Relaxed structures: MgZn3F8

One point defect at a time was put into MgZn3F8: F vacancy (site 1 of 3); F vacancy (site 2 of 3); Zn vacancy (site 1 of 2). The perfect cell has 36 atoms. Its lattice was held, and the atoms relaxed.

A neutral F vacancy (site 1 of 3) in MgZn3F8 (Immm), 36-atom cell, spin-polarized, relaxed in r2SCAN:
35
Lattice="-4.6804 -4.6804 0 -4.6873 4.6873 0 4.6839 -0.0035 -9.3233" pbc="T T T"
F -1.382 -1.382 -9.266
Zn -4.68 0.008 -9.308
F -0.945 -3.761 -7.76
Mg -2.325 -2.325 -7.791
F -3.761 -0.945 -7.76
F 0.952 -0.904 -7.758
F -0.904 0.952 -7.758
Zn -2.348 2.339 -7.788
F 1.436 1.436 -6.254
F -1.416 -1.416 -6.234
Zn -4.728 -0.041 -6.216
Zn 0.012 0.012 -6.203
F -3.301 1.386 -6.226
F -1.471 3.217 -6.16
Zn -2.343 -2.343 -4.663
Mg -2.437 2.25 -4.708
F -3.809 -0.961 -4.64
F 0.964 -0.932 -4.648
F -5.648 0.878 -4.64
F -0.932 0.964 -4.648
F -3.251 -3.251 -3.071
F -1.422 -1.422 -3.094
Zn -4.813 -0.125 -3.057
Zn 0.001 0.001 -3.103
F -3.262 1.425 -3.144
Mg -2.329 -2.329 -1.558
F -0.912 0.938 -1.551
Zn -2.238 2.449 -1.635
F -3.749 3.776 -1.551
F -3.718 -0.92 -1.541
F -5.607 0.969 -1.541
F -3.251 -3.251 -0.035
F -1.42 -1.42 -0.032
Zn -4.63 0.057 -0.004
F -3.211 1.476 -0.014

A neutral F vacancy (site 1 of 3) in MgZn3F8 (Immm), 36-atom cell, spin-polarized, relaxed in PBEsol (doubtful):
35
Lattice="-4.6935 -4.6935 0 -4.7032 4.7032 0 4.6984 -0.0048 -9.3399" pbc="T T T"
F -1.409 -1.409 -9.255
Zn -4.695 0.008 -9.331
Zn 0.017 0.017 -9.334
F 1.446 1.446 -9.317
F -0.955 -3.783 -7.781
Mg -2.347 -2.347 -7.77
F -3.783 -0.955 -7.781
F 0.947 -0.916 -7.769
F -0.916 0.947 -7.769
Zn -2.353 2.351 -7.82
F -3.315 1.388 -6.261
F -1.425 -1.425 -6.237
Zn -4.745 -0.041 -6.24
Zn 0.006 0.006 -6.213
F 1.433 1.433 -6.248
F -1.473 3.23 -6.189
Mg -2.443 2.261 -4.766
Zn -2.349 -2.349 -4.665
F -3.813 -0.949 -4.652
F 0.976 -0.934 -4.662
F -5.652 0.89 -4.652
F -0.934 0.976 -4.662
F -3.224 1.479 -3.152
F -3.258 -3.258 -3.087
F -1.422 -1.422 -3.091
Zn -4.684 0.019 -3.083
Zn 0.006 0.006 -3.118
Mg -2.345 -2.345 -1.566
F -3.761 -0.933 -1.551
F -5.637 0.943 -1.551
F -0.901 0.967 -1.564
F -3.737 3.802 -1.564
Zn -2.307 2.396 -1.532
F -3.261 -3.261 -0.036
F -1.426 -1.426 -0.05

A neutral F vacancy (site 2 of 3) in MgZn3F8 (Immm), 36-atom cell, relaxed in r2SCAN:
{"group": "Imm2", "cell": {"a": 6.619, "b": 18.647, "c": 6.629}, "sites": [["F", "2a", 0, 0, 0.199], ["F", "2a", 0, 0, 0.7994], ["F", "2b", 0, 0.5, 0.2037], ["F", "4d", 0, 0.1664, 0.8014], ["F", "4d", 0, 0.1675, 0.1969], ["F", "4d", 0, 0.3336, 0.7999], ["F", "4d", 0, 0.3354, 0.1982], ["F", "8e", 0.195, 0.4155, 0.5069], ["F", "8e", 0.1953, 0.2519, 0.4988], ["F", "8e", 0.196, 0.0811, 0.4952], ["Mg", "2a", 0, 0, 0.4994], ["Mg", "4d", 0, 0.3334, 0.4988], ["Zn", "2b", 0, 0.5, 0.5136], ["Zn", "4d", 0, 0.0831, 0.0002], ["Zn", "4d", 0, 0.1668, 0.4991], ["Zn", "4d", 0, 0.2514, 0.0002], ["Zn", "4d", 0, 0.4193, 0.9946]]}

A neutral F vacancy (site 2 of 3) in MgZn3F8 (Immm), 36-atom cell, relaxed in PBEsol:
{"group": "Imm2", "cell": {"a": 6.638, "b": 18.68, "c": 6.651}, "sites": [["F", "2a", 0, 0, 0.1983], ["F", "2b", 0, 0.5, 0.1981], ["F", "2b", 0, 0.5, 0.7994], ["F", "4d", 0, 0.1653, 0.1993], ["F", "4d", 0, 0.1668, 0.8012], ["F", "4d", 0, 0.3327, 0.1965], ["F", "4d", 0, 0.334, 0.802], ["F", "8e", 0.1943, 0.0841, 0.5078], ["F", "8e", 0.1951, 0.2484, 0.4996], ["F", "8e", 0.1962, 0.4188, 0.4939], ["Mg", "2b", 0, 0.5, 0.4987], ["Mg", "4d", 0, 0.1667, 0.5001], ["Zn", "2a", 0, 0, 0.5055], ["Zn", "4d", 0, 0.0824, 0.9969], ["Zn", "4d", 0, 0.2491, 0.0005], ["Zn", "4d", 0, 0.3333, 0.4991], ["Zn", "4d", 0, 0.4171, 0.0003]]}

A neutral Zn vacancy (site 1 of 2) in MgZn3F8 (Immm), 36-atom cell, spin-polarized, relaxed in r2SCAN:
{"group": "Immm", "cell": {"a": 6.619, "b": 6.629, "c": 18.647}, "sites": [["F", "4g", 0, 0.1988, 0], ["F", "4h", 0, 0.1875, 0.5], ["F", "8l", 0, 0.1963, 0.335], ["F", "8l", 0, 0.1995, 0.1684], ["F", "8m", 0.1928, 0.5, 0.0832], ["F", "8m", 0.1943, 0.5, 0.2527], ["F", "8m", 0.2167, 0.5, 0.4104], ["Mg", "2d", 0, 0.5, 0], ["Mg", "4j", 0, 0.5, 0.339], ["Zn", "4i", 0, 0, 0.0837], ["Zn", "4i", 0, 0, 0.2515], ["Zn", "4i", 0, 0, 0.4184], ["Zn", "4j", 0, 0.5, 0.1684]]}

A neutral Zn vacancy (site 1 of 2) in MgZn3F8 (Immm), 36-atom cell, spin-polarized, relaxed in PBEsol:
{"group": "Immm", "cell": {"a": 6.638, "b": 6.651, "c": 18.68}, "sites": [["F", "4g", 0, 0.1992, 0], ["F", "4h", 0, 0.1867, 0.5], ["F", "8l", 0, 0.195, 0.3351], ["F", "8l", 0, 0.1995, 0.1696], ["F", "8m", 0.1921, 0.5, 0.0839], ["F", "8m", 0.1938, 0.5, 0.2525], ["F", "8m", 0.2172, 0.5, 0.4099], ["Mg", "2d", 0, 0.5, 0], ["Mg", "4j", 0, 0.5, 0.3393], ["Zn", "4i", 0, 0, 0.0837], ["Zn", "4i", 0, 0, 0.2517], ["Zn", "4i", 0, 0, 0.4187], ["Zn", "4j", 0, 0.5, 0.1686]]}
